Relaxed structures: ZrMoN2

In ZrMoN2, every Mo atom was replaced by Cr or W. Each began in the structure of ZrMoN2, and the atoms and the lattice relaxed within its symmetry.

ZrCrN2 (P-6m2), relaxed in PBEsol (GPAW):
{"group": "P-6m2", "cell": {"a": 2.87, "c": 5.558}, "sites": [["Cr", "1f", "2/3", "1/3", 0.5], ["N", "2h", "1/3", "2/3", 0.2839], ["Zr", "1e", "2/3", "1/3", 0]]}

ZrCrN2 (P-6m2), held on the lattice of ZrMoN2, relaxed in PBEsol (GPAW) (doubtful):
{"group": "P-6m2", "cell": {"a": 2.936, "c": 5.812}, "sites": [["Cr", "1f", "2/3", "1/3", 0.5], ["N", "2h", "1/3", "2/3", 0.2866], ["Zr", "1e", "2/3", "1/3", 0]]}
